Relaxed structures: AlInGa2PSb3

In AlInGa2PSb3, one Ga atom in 8 (next to 2 P and 2 Sb) was replaced by Zn or Ge. All runs used one cell of 32 atoms, in which the atoms and the lattice relaxed.

Zn substituting for Ga (next to 2 P and 2 Sb) in AlInGa2PSb3 (Pm), 1 in 8, relaxed in r2SCAN (VASP):
32
Lattice="0 -8.6506 -0.0738 8.5253 -4.273 6.0414 -8.5253 -4.273 6.0414" pbc="T T T"
Ga 0 -4.326 0.093
Al -2.099 -6.296 2.901
Al 2.099 -6.296 2.901
In -2.089 -2.316 2.92
In 2.089 -2.316 2.92
Sb -4.245 -6.457 4.515
Sb 0 -6.487 4.517
Sb 4.245 -6.457 4.515
Sb -4.245 -10.745 4.595
Sb 0 -10.692 4.628
Sb 4.245 -10.745 4.595
Ga -4.253 -4.312 6.033
Ga 0 -4.308 5.951
Ga 4.253 -4.312 6.033
Ga -4.243 -8.599 6.182
Zn 0 -8.574 6.218
Ga 4.243 -8.599 6.182
P -6.396 -8.668 7.447
P 6.396 -8.668 7.447
Sb -6.388 -12.824 7.474
Sb -2.108 -12.814 7.457
Sb 2.108 -12.814 7.457
Sb 6.388 -12.824 7.474
P -2.156 -8.666 7.473
P 2.156 -8.666 7.473
Al -2.158 -10.566 8.934
Al 2.158 -10.566 8.934
In -2.157 -6.577 8.941
In 2.157 -6.577 8.941
Sb 0 -10.709 10.533
Sb 0 -15.033 10.612
Ga 0 -8.582 12.079

Zn substituting for Ga (next to 2 P and 2 Sb) in AlInGa2PSb3 (Pm), 1 in 8, relaxed in PBEsol (VASP):
32
Lattice="0 -8.6168 -0.069 8.493 -4.2595 6.0166 -8.493 -4.2595 6.0166" pbc="T T T"
Ga 0 -4.309 0.098
Al -2.09 -6.266 2.888
Al 2.09 -6.266 2.888
In -2.079 -2.309 2.913
In 2.079 -2.309 2.913
Sb 0 -6.486 4.502
Sb -4.229 -6.442 4.494
Sb 4.229 -6.442 4.494
Sb -4.229 -10.707 4.583
Sb 4.229 -10.707 4.583
Sb 0 -10.644 4.625
Ga 0 -4.303 5.917
Ga -4.236 -4.305 6.01
Ga 4.236 -4.305 6.01
Ga -4.226 -8.566 6.162
Ga 4.226 -8.566 6.162
Zn 0 -8.539 6.211
Sb -2.095 -12.769 7.429
Sb 2.095 -12.769 7.429
P -6.371 -8.63 7.409
P -2.137 -8.627 7.431
P 2.137 -8.627 7.431
P 6.371 -8.63 7.409
Sb -6.363 -12.78 7.451
Sb 6.363 -12.78 7.451
Al -2.149 -10.522 8.896
Al 2.149 -10.522 8.896
In -2.148 -6.553 8.907
In 2.148 -6.553 8.907
Sb 0 -10.682 10.49
Sb 0 -14.982 10.576
Ga 0 -8.563 12.031

Zn substituting for Ga (next to 2 P and 2 Sb) in AlInGa2PSb3 (Pm), 1 in 8, relaxed in LDA (CP2K):
32
Lattice="0 -8.5405 -0.0679 8.4183 -4.2221 5.9647 -8.4183 -4.2221 5.9647" pbc="T T T"
Ga 0 -4.27 0.095
Al -2.072 -6.223 2.874
Al 2.072 -6.223 2.874
In -2.06 -2.287 2.885
In 2.06 -2.287 2.885
Sb -4.191 -10.61 4.54
Sb 4.191 -10.61 4.54
Sb -4.193 -6.38 4.455
Sb 0 -6.422 4.466
Sb 4.193 -6.38 4.455
Sb 0 -10.547 4.584
Ga 0 -4.258 5.869
Ga -4.199 -4.261 5.956
Ga 4.199 -4.261 5.956
Ga -4.189 -8.488 6.105
Ga 4.189 -8.488 6.105
Zn 0 -8.46 6.152
P -6.315 -8.562 7.35
P 6.315 -8.562 7.35
Sb -6.307 -12.665 7.386
Sb -2.078 -12.654 7.366
Sb 2.078 -12.654 7.366
Sb 6.307 -12.665 7.386
P -2.113 -8.559 7.368
P 2.113 -8.559 7.368
Al -2.128 -10.439 8.828
Al 2.128 -10.439 8.828
In -2.128 -6.495 8.827
In 2.128 -6.495 8.827
Sb 0 -10.585 10.4
Sb 0 -14.848 10.482
Ga 0 -8.482 11.926

Ge substituting for Ga (next to 2 P and 2 Sb) in AlInGa2PSb3 (Pm), 1 in 8, relaxed in r2SCAN (VASP):
32
Lattice="0 -8.6232 -0.004 8.6504 -4.3087 6.0898 -8.6504 -4.3087 6.0898" pbc="T T T"
Ga 0 -4.313 0.136
Al -2.176 -6.301 2.937
Al 2.176 -6.301 2.937
In -2.175 -2.283 2.954
In 2.175 -2.283 2.954
Sb 0 -6.393 4.526
Sb -4.317 -6.466 4.57
Sb 4.317 -6.466 4.57
Sb -4.325 -10.772 4.68
Sb 0 -10.79 4.674
Sb 4.325 -10.772 4.68
Ga 0 -12.936 6.138
Ga -4.328 -4.323 6.093
Ga 4.328 -4.323 6.093
Ga -4.369 -8.624 6.243
Ga 4.369 -8.624 6.243
Ge 0 -8.603 6.256
P -6.507 -8.694 7.544
P 6.507 -8.694 7.544
Sb -6.493 -12.851 7.571
Sb -2.177 -12.868 7.589
Sb 2.177 -12.868 7.589
Sb 6.493 -12.851 7.571
P -2.247 -8.727 7.565
P 2.247 -8.727 7.565
In -2.173 -6.621 9.049
In 2.173 -6.621 9.049
Al -2.179 -10.634 9.056
Al 2.179 -10.634 9.056
Sb 0 -10.766 10.641
Sb 0 -15.086 10.75
Ga 0 -8.629 12.175

Ge substituting for Ga (next to 2 P and 2 Sb) in AlInGa2PSb3 (Pm), 1 in 8, relaxed in PBEsol (VASP):
32
Lattice="0 -8.5965 -0.0037 8.6068 -4.2956 6.0676 -8.6068 -4.2956 6.0676" pbc="T T T"
Ga 0 -4.291 0.141
Al -2.166 -6.274 2.924
Al 2.166 -6.274 2.924
In -2.163 -2.278 2.943
In 2.163 -2.278 2.943
Sb 0 -6.382 4.511
Sb -4.296 -6.455 4.555
Sb 4.296 -6.455 4.555
Sb 0 -10.752 4.664
Sb -4.304 -10.743 4.67
Sb 4.304 -10.743 4.67
Ga 0 -12.902 6.113
Ga -4.306 -4.321 6.07
Ga 4.306 -4.321 6.07
Ga -4.35 -8.598 6.226
Ge 0 -8.569 6.242
Ga 4.35 -8.598 6.226
Sb -6.461 -12.812 7.549
Sb 6.461 -12.812 7.549
P -6.475 -8.657 7.508
P -2.238 -8.693 7.522
P 2.238 -8.693 7.522
P 6.475 -8.657 7.508
Sb -2.166 -12.83 7.568
Sb 2.166 -12.83 7.568
Al -2.171 -10.592 9.019
Al 2.171 -10.592 9.019
In -2.162 -6.607 9.012
In 2.162 -6.607 9.012
Sb 0 -10.737 10.6
Sb 0 -15.036 10.717
Ga 0 -8.608 12.128

Ge substituting for Ga (next to 2 P and 2 Sb) in AlInGa2PSb3 (Pm), 1 in 8, relaxed in LDA (CP2K):
32
Lattice="0 -8.5189 -0.0009 8.5416 -4.2588 6.0097 -8.5416 -4.2588 6.0097" pbc="T T T"
Ga 0 -4.254 0.143
Al -2.15 -6.231 2.908
Al 2.15 -6.231 2.908
In -2.149 -2.253 2.917
In 2.149 -2.253 2.917
Sb -4.267 -6.389 4.508
Sb 4.267 -6.389 4.508
Sb 0 -6.324 4.471
Sb 0 -10.661 4.615
Sb -4.275 -10.647 4.619
Sb 4.275 -10.647 4.619
Ga -4.275 -4.276 6.015
Ga 4.275 -4.276 6.015
Ga 0 -12.785 6.063
Ga -4.312 -8.518 6.156
Ge 0 -8.502 6.172
Ga 4.312 -8.518 6.156
P -6.423 -8.589 7.443
P 6.423 -8.589 7.443
Sb -6.413 -12.697 7.478
Sb -2.151 -12.714 7.494
Sb 2.151 -12.714 7.494
Sb 6.413 -12.697 7.478
P -2.205 -8.622 7.451
P 2.205 -8.622 7.451
Al -2.146 -10.512 8.942
Al 2.146 -10.512 8.942
In -2.139 -6.544 8.927
In 2.139 -6.544 8.927
Sb 0 -10.643 10.505
Sb 0 -14.902 10.616
Ga 0 -8.53 12.015
